Computed properties of Li4BaBiSb (P2/m)

Li4BaBiSb was derived from Li4BaBi2 (R-3m) by replacing 50% of the Bi by Sb in an ordered pattern.

Method
The geometry is from PBEsol (VASP, 520 eV cutoff) under symmetry constraints. Single-point runs followed with the hybrid HSE06 (VASP). Values from the machine-learned potential PET-OMAD-S+D3(BJ) follow a separate relaxation.

Computing times, on virtual CPUs of a shared Intel Xeon server
Method | k-points | One run
PBEsol (VASP) | 6×4×3 | 2.9 min on 4 CPUs
r2SCAN0 (VASP) | 3×2×2 | 3.9 min on 16 CPUs
HSE06 (VASP) | 3×2×2 | 1.9 min on 16 CPUs
PET-OMAD-S+D3(BJ) | n/a | under 1 s on 1 CPU
One run is the wall time to compute the 14-atom cell from scratch, at fixed geometry with those k-points, plus any analysis of its bands, orbitals and charges, which differs between methods.

Spin-orbit coupling is left out of the properties listed below, though the crystal holds Bi and Sb.

Properties
Property | Method and value
Band gap (eV) | PBEsol gives 0.36, HSE06 gives 0.89
Formation energy (eV/atom) | PBEsol gives −0.752, PET-OMAD-S+D3(BJ) gives −0.783
Volume per atom (Å³) | PBEsol gives 24.58, PET-OMAD-S+D3(BJ) gives 22.91
Bulk modulus (GPa) | PET-OMAD-S+D3(BJ) gives 30

In PBEsol the gap is nearly direct in this ordered cell; the valence edge is mainly Bi p and Sb p; the conduction edge is mainly Ba d and Li p. r2SCAN0 typically makes a semiconductor's gap 0.7 eV too wide. The hybrid r2SCAN0 in the program VASP disagrees on the band gap, giving 1.75 eV. r2SCAN in the program VASP has no result, as its relaxation didn't settle in 14 steps.

Stability
At 0 K, PET-OMAD-S+D3(BJ) finds no imaginary vibration in a supercell of 28 atoms.

Structure
data_Li4BaBiSb
_symmetry_space_group_name_H-M 'P2/m'
_symmetry_Int_Tables_number 10
_cell_length_a 8.27
_cell_length_b 4.775
_cell_length_c 9.142
_cell_angle_alpha 90
_cell_angle_beta 107.59
_cell_angle_gamma 90
loop_
_atom_site_label
_atom_site_fract_x
_atom_site_fract_y
_atom_site_fract_z
Li1 0.365 0.5 0.5864
Li2 0.1397 0 0.4095
Li3 0.4312 0 0.3031
Li4 0.06 0.5 0.6922
Ba1 0 0 0
Ba2 0.5 0.5 0
Sb1 0.2552 0.5 0.2634
Bi1 0.2456 0 0.7368